Relaxed structures: MnCuGa

The outermost plane of Cu on both faces of a (11-20) film of MnCuGa was replaced by Li, Ni or Ag. The film has 12 atoms in its cell. They relaxed, at the in-plane lattice that an earlier step gave it.

A (11-20) film of MnCuGa, about 8 Å thick, spin-polarized, relaxed in PBEsol:
12
Lattice="2.6604 0 0 0 7.0559 0 0 0 19.1072" pbc="T T F"
Ga 1.33 5.802 6.333
Cu 1.33 1.195 6.465
Mn 0 3.515 6.615
Mn 0 0.017 8.492
Cu 1.33 4.747 8.525
Ga 1.33 2.364 8.555
Cu 1.33 1.219 10.582
Mn 0 3.545 10.615
Ga 1.33 5.892 10.552
Mn 0 7.043 12.492
Cu 1.33 4.723 12.642
Ga 1.33 2.274 12.774

A (11-20) film of MnCuGa, about 8 Å thick, spin-polarized, relaxed in r2SCAN:
12
Lattice="2.6604 0 0 0 7.0559 0 0 0 19.1072" pbc="T T F"
Ga 1.33 5.837 6.234
Cu 1.33 1.219 6.375
Mn 0 3.507 6.446
Ga 1.33 2.343 8.533
Cu 1.33 4.736 8.472
Mn 0 7.053 8.456
Cu 1.33 1.208 10.635
Ga 1.33 5.871 10.575
Mn 0 3.525 10.651
Cu 1.33 4.747 12.732
Mn 0 7.035 12.661
Ga 1.33 2.309 12.874

A (11-20) film of MnCuGa, about 8 Å thick, with Li for the outermost Cu, spin-polarized, relaxed in PBEsol:
12
Lattice="2.6604 0 0 0 7.0559 0 0 0 19.4404" pbc="T T F"
Li 1.33 1.278 6.159
Ga 1.33 5.832 6.667
Mn 0 3.668 6.883
Ga 1.33 2.239 8.511
Mn 0 6.995 8.68
Cu 1.33 4.684 8.84
Cu 1.33 1.156 10.6
Mn 0 3.467 10.76
Ga 1.33 5.766 10.929
Mn 0 0.14 12.557
Ga 1.33 2.305 12.773
Li 1.33 4.806 13.281

A (11-20) film of MnCuGa, about 8 Å thick, with Li for the outermost Cu, spin-polarized, relaxed in r2SCAN:
12
Lattice="2.6604 0 0 0 7.0559 0 0 0 19.4404" pbc="T T F"
Li 1.33 1.265 6.059
Ga 1.33 5.867 6.575
Mn 0 3.652 6.729
Ga 1.33 2.239 8.498
Mn 0 6.985 8.696
Cu 1.33 4.687 8.78
Cu 1.33 1.159 10.66
Mn 0 3.457 10.744
Ga 1.33 5.766 10.942
Mn 0 0.124 12.711
Ga 1.33 2.339 12.865
Li 1.33 4.793 13.382

A (11-20) film of MnCuGa, about 8 Å thick, with Ni for the outermost Cu, spin-polarized, relaxed in PBEsol:
12
Lattice="2.6604 0 0 0 7.0559 0 0 0 19.4404" pbc="T T F"
Ga 1.33 5.82 6.448
Ni 1.33 1.179 6.776
Mn 0 3.443 6.767
Mn 0 0.042 8.643
Cu 1.33 4.762 8.642
Ga 1.33 2.393 8.775
Ga 1.33 5.921 10.666
Cu 1.33 1.234 10.798
Mn 0 3.57 10.798
Ni 1.33 4.707 12.665
Mn 0 6.971 12.674
Ga 1.33 2.292 12.993

A (11-20) film of MnCuGa, about 8 Å thick, with Ni for the outermost Cu, spin-polarized, relaxed in r2SCAN:
12
Lattice="2.6604 0 0 0 7.0559 0 0 0 19.4404" pbc="T T F"
Ga 1.33 5.841 6.348
Mn 0 3.433 6.611
Ni 1.33 1.185 6.705
Mn 0 0.027 8.565
Cu 1.33 4.764 8.616
Ga 1.33 2.39 8.74
Ga 1.33 5.918 10.701
Cu 1.33 1.236 10.824
Mn 0 3.555 10.875
Ni 1.33 4.713 12.735
Mn 0 6.961 12.83
Ga 1.33 2.313 13.092

A (11-20) film of MnCuGa, about 8 Å thick, with Ag for the outermost Cu, spin-polarized, relaxed in PBEsol:
12
Lattice="2.6604 0 0 0 7.0559 0 0 0 19.4404" pbc="T T F"
Ag 1.33 1.223 6.278
Ga 1.33 5.739 6.498
Mn 0 3.586 6.825
Ga 1.33 2.344 8.655
Cu 1.33 4.748 8.742
Mn 0 7.055 8.66
Cu 1.33 1.22 10.699
Mn 0 3.527 10.78
Ga 1.33 5.871 10.785
Mn 0 0.058 12.615
Ga 1.33 2.211 12.942
Ag 1.33 4.751 13.162

A (11-20) film of MnCuGa, about 8 Å thick, with Ag for the outermost Cu, spin-polarized, relaxed in r2SCAN:
12
Lattice="2.6604 0 0 0 7.0559 0 0 0 19.4404" pbc="T T F"
Ag 1.33 1.247 6.099
Ga 1.33 5.788 6.428
Mn 0 3.584 6.656
Ga 1.33 2.312 8.626
Mn 0 7.036 8.634
Cu 1.33 4.727 8.694
Cu 1.33 1.199 10.747
Mn 0 3.508 10.807
Ga 1.33 5.84 10.814
Mn 0 0.056 12.784
Ga 1.33 2.26 13.012
Ag 1.33 4.775 13.341
